Relaxed structures: Nb2RuCo3

Films of Nb2RuCo3 with (10-10) faces were cut to different thicknesses. Each has the bulk's composition, and bare surfaces. Indices refer to the conventional cell of the ordered crystal (P63/mmc). The in-plane lattice was held at the bulk's, and all atoms relaxed.

Nb2RuCo3 (P63/mmc), spin-polarized, relaxed in PBEsol:
{"group": "P6_3/mmc", "cell": {"a": 4.756, "c": 7.936}, "sites": [["Co", "6h", 0.1715, 0.343, 0.75], ["Nb", "4f", "1/3", "2/3", 0.072], ["Ru", "2a", 0, 0, 0]]}

The (10-10) surface of Nb2RuCo3 (P63/mmc), 4.1 Å film, spin-polarized, relaxed in r2SCAN:
12
Lattice="4.7652 0 0 0 8.2405 0 0 0 15.8258" pbc="T T F"
Co 2.383 2.06 6.496
Nb 0 0.51 6.733
Nb 0 3.61 6.733
Co 1.112 6.18 7.353
Co 3.653 6.18 7.353
Ru 2.383 0 7.913
Ru 2.383 4.12 7.913
Co 1.112 2.06 8.473
Co 3.653 2.06 8.473
Nb 0 4.63 9.093
Nb 0 7.731 9.093
Co 2.383 6.18 9.33

The (10-10) surface of Nb2RuCo3 (P63/mmc), 4.1 Å film, spin-polarized, relaxed in PBEsol:
12
Lattice="4.7559 0 0 0 7.9372 0 0 0 15.8258" pbc="T T F"
Co 2.378 1.984 6.508
Nb 0 0.508 6.715
Nb 0 3.461 6.715
Co 1.123 5.953 7.356
Co 3.633 5.953 7.356
Ru 2.378 0 7.913
Ru 2.378 3.969 7.913
Co 1.123 1.984 8.47
Co 3.633 1.984 8.47
Nb 0 4.477 9.111
Nb 0 7.429 9.111
Co 2.378 5.953 9.318

The (10-10) surface of Nb2RuCo3 (P63/mmc), 8.2 Å film, spin-polarized, relaxed in r2SCAN:
24
Lattice="4.7652 0 0 0 8.2405 0 0 0 19.9455" pbc="T T F"
Co 2.383 2.06 6.537
Nb 0 0.552 6.727
Nb 0 3.569 6.727
Co 1.09 6.18 7.27
Co 3.675 6.18 7.27
Ru 2.383 4.197 7.797
Ru 2.383 8.164 7.797
Co 1.166 2.06 8.581
Co 3.599 2.06 8.581
Nb 0 4.666 9.315
Co 2.383 6.18 9.33
Nb 0 7.695 9.315
Nb 2.383 0.545 10.631
Co 0 2.06 10.615
Nb 2.383 3.575 10.631
Co 1.217 6.18 11.365
Co 3.548 6.18 11.365
Ru 0 0.077 12.148
Ru 0 4.043 12.148
Co 1.292 2.06 12.676
Co 3.473 2.06 12.676
Nb 2.383 4.672 13.218
Nb 2.383 7.689 13.218
Co 0 6.18 13.408

The (10-10) surface of Nb2RuCo3 (P63/mmc), 8.2 Å film, spin-polarized, relaxed in PBEsol:
24
Lattice="4.7559 0 0 0 7.9372 0 0 0 19.9455" pbc="T T F"
Co 2.378 1.984 6.545
Nb 0 0.583 6.726
Nb 0 3.386 6.726
Co 1.102 5.953 7.342
Co 3.654 5.953 7.342
Ru 2.378 4.004 7.845
Ru 2.378 7.901 7.845
Co 1.167 1.984 8.607
Co 3.589 1.984 8.607
Nb 0 4.49 9.304
Co 2.378 5.953 9.332
Nb 0 7.416 9.304
Nb 2.378 0.521 10.641
Co 0 1.984 10.614
Nb 2.378 3.447 10.641
Co 1.211 5.953 11.339
Co 3.545 5.953 11.339
Ru 0 0.036 12.101
Ru 0 3.933 12.101
Co 1.276 1.984 12.603
Co 3.48 1.984 12.603
Nb 2.378 4.552 13.22
Nb 2.378 7.354 13.22
Co 0 5.953 13.4

The (10-10) surface of Nb2RuCo3 (P63/mmc), 12.4 Å film, spin-polarized, relaxed in r2SCAN:
36
Lattice="4.7652 0 0 0 8.2405 0 0 0 24.0653" pbc="T T F"
Co 2.383 2.06 6.539
Nb 0 0.559 6.719
Nb 0 3.561 6.719
Co 1.09 6.18 7.269
Co 3.675 6.18 7.269
Ru 2.383 4.198 7.796
Ru 2.383 8.163 7.796
Co 1.169 2.06 8.594
Co 3.596 2.06 8.594
Nb 0 4.653 9.303
Co 2.383 6.18 9.333
Nb 0 7.708 9.303
Nb 2.383 0.564 10.642
Co 0 2.06 10.617
Nb 2.383 3.556 10.642
Co 1.23 6.18 11.338
Co 3.535 6.18 11.338
Ru 0 0 12.033
Ru 0 4.12 12.033
Co 1.23 2.06 12.728
Co 3.535 2.06 12.728
Nb 2.383 4.685 13.423
Co 0 6.18 13.448
Nb 2.383 7.676 13.423
Co 2.383 2.06 14.732
Nb 0 0.533 14.762
Nb 0 3.588 14.762
Co 1.169 6.18 15.471
Co 3.596 6.18 15.471
Ru 2.383 0.078 16.269
Ru 2.383 4.043 16.269
Co 1.09 2.06 16.796
Co 3.675 2.06 16.796
Nb 0 4.679 17.346
Nb 0 7.682 17.346
Co 2.383 6.18 17.526

The (10-10) surface of Nb2RuCo3 (P63/mmc), 12.4 Å film, spin-polarized, relaxed in PBEsol:
36
Lattice="4.7559 0 0 0 7.9372 0 0 0 24.0653" pbc="T T F"
Co 2.378 1.984 6.542
Nb 0 0.583 6.732
Nb 0 3.386 6.732
Co 1.104 5.953 7.339
Co 3.652 5.953 7.339
Ru 2.378 4.003 7.86
Ru 2.378 7.903 7.86
Co 1.171 1.984 8.602
Co 3.584 1.984 8.602
Nb 0 4.501 9.307
Co 2.378 5.953 9.331
Nb 0 7.405 9.307
Co 0 1.984 10.608
Nb 2.378 0.57 10.661
Nb 2.378 3.399 10.661
Co 1.231 5.953 11.33
Co 3.525 5.953 11.33
Ru 0 0 12.033
Ru 0 3.969 12.033
Co 1.231 1.984 12.736
Co 3.525 1.984 12.736
Nb 2.378 4.539 13.404
Nb 2.378 7.367 13.404
Co 0 5.953 13.458
Co 2.378 1.984 14.735
Nb 0 0.533 14.758
Nb 0 3.436 14.758
Co 1.171 5.953 15.463
Co 3.584 5.953 15.463
Ru 2.378 0.034 16.206
Ru 2.378 3.935 16.206
Co 1.104 1.984 16.727
Co 3.652 1.984 16.727
Nb 0 4.552 17.333
Nb 0 7.354 17.333
Co 2.378 5.953 17.523
